Relaxed structures: La3Al11

In La3Al11, one Al atom in 22 (12-fold site) was replaced by Zn, Ge or Sn. All runs used one cell of 28 atoms, in which the atoms and the lattice relaxed.

Zn substituting for Al (12-fold site) in La3Al11 (C2/m), 1 in 22, relaxed in r2SCAN (VASP):
{"group": "C2/m", "cell": {"a": 13.81, "b": 10.116, "c": 8.847, "beta": 108.71}, "sites": [["Al", "2c", 0, 0, 0.5], ["Al", "8j", 0.0003, 0.2177, 0.7469], ["Al", "8j", 0.1325, 0.2235, 0.0664], ["Al", "8j", 0.1373, 0.2273, 0.5687], ["Al", "8j", 0.1654, 0.3675, 0.3312], ["Al", "8j", 0.1674, 0.367, 0.8353], ["La", "2b", 0, 0.5, 0], ["La", "2d", 0, 0.5, 0.5], ["La", "4i", 0.1828, 0, 0.8405], ["La", "4i", 0.1833, 0, 0.3426], ["Zn", "2a", 0, 0, 0]]}

Zn substituting for Al (12-fold site) in La3Al11 (C2/m), 1 in 22, relaxed in PBEsol (VASP):
{"group": "C2/m", "cell": {"a": 13.708, "b": 10.072, "c": 8.795, "beta": 108.73}, "sites": [["Al", "2c", 0, 0, 0.5], ["Al", "8j", 0.0004, 0.2148, 0.747], ["Al", "8j", 0.1333, 0.2225, 0.0668], ["Al", "8j", 0.1386, 0.2271, 0.5693], ["Al", "8j", 0.1645, 0.3686, 0.3305], ["Al", "8j", 0.1667, 0.3681, 0.8353], ["La", "2b", 0, 0.5, 0], ["La", "2d", 0, 0.5, 0.5], ["La", "4i", 0.183, 0, 0.8406], ["La", "4i", 0.1836, 0, 0.3428], ["Zn", "2a", 0, 0, 0]]}

Ge substituting for Al (12-fold site) in La3Al11 (C2/m), 1 in 22, relaxed in r2SCAN (VASP):
{"group": "C2/m", "cell": {"a": 13.794, "b": 10.128, "c": 8.88, "beta": 108.85}, "sites": [["Al", "2c", 0, 0, 0.5], ["Al", "8j", 0, 0.2203, 0.2544], ["Al", "8j", 0.1345, 0.2288, 0.0673], ["Al", "8j", 0.1365, 0.2267, 0.5681], ["Al", "8j", 0.1668, 0.3676, 0.3334], ["Al", "8j", 0.1676, 0.367, 0.8337], ["Ge", "2a", 0, 0, 0], ["La", "2b", 0, 0.5, 0], ["La", "2d", 0, 0.5, 0.5], ["La", "4i", 0.1804, 0, 0.8421], ["La", "4i", 0.1806, 0, 0.3377]]}

Ge substituting for Al (12-fold site) in La3Al11 (C2/m), 1 in 22, relaxed in PBEsol (VASP):
{"group": "C2/m", "cell": {"a": 13.707, "b": 10.079, "c": 8.818, "beta": 108.84}, "sites": [["Al", "2c", 0, 0, 0.5], ["Al", "8j", 0, 0.2174, 0.7463], ["Al", "8j", 0.1356, 0.2279, 0.0679], ["Al", "8j", 0.1377, 0.226, 0.5687], ["Al", "8j", 0.166, 0.3689, 0.333], ["Al", "8j", 0.1667, 0.3682, 0.8332], ["Ge", "2a", 0, 0, 0], ["La", "2b", 0, 0.5, 0], ["La", "2d", 0, 0.5, 0.5], ["La", "4i", 0.181, 0, 0.3379], ["La", "4i", 0.1811, 0, 0.8429]]}

Sn substituting for Al (12-fold site) in La3Al11 (C2/m), 1 in 22, relaxed in r2SCAN (VASP):
{"group": "C2/m", "cell": {"a": 13.902, "b": 10.139, "c": 8.914, "beta": 108.79}, "sites": [["Al", "2c", 0, 0, 0.5], ["Al", "8j", 0.0003, 0.2203, 0.2535], ["Al", "8j", 0.136, 0.2259, 0.5679], ["Al", "8j", 0.1421, 0.2335, 0.0709], ["Al", "8j", 0.1654, 0.3681, 0.8304], ["Al", "8j", 0.1665, 0.3675, 0.3351], ["La", "2b", 0, 0.5, 0], ["La", "2d", 0, 0.5, 0.5], ["La", "4i", 0.1832, 0, 0.3424], ["La", "4i", 0.1839, 0, 0.8411], ["Sn", "2a", 0, 0, 0]]}

Sn substituting for Al (12-fold site) in La3Al11 (C2/m), 1 in 22, relaxed in PBEsol (VASP):
{"group": "C2/m", "cell": {"a": 13.803, "b": 10.099, "c": 8.854, "beta": 108.8}, "sites": [["Al", "2c", 0, 0, 0.5], ["Al", "8j", 0.0002, 0.2178, 0.2534], ["Al", "8j", 0.1373, 0.2253, 0.5686], ["Al", "8j", 0.1423, 0.2327, 0.071], ["Al", "8j", 0.1648, 0.3693, 0.8302], ["Al", "8j", 0.1657, 0.3687, 0.3347], ["La", "2b", 0, 0.5, 0], ["La", "2d", 0, 0.5, 0.5], ["La", "4i", 0.1836, 0, 0.3424], ["La", "4i", 0.1842, 0, 0.8415], ["Sn", "2a", 0, 0, 0]]}
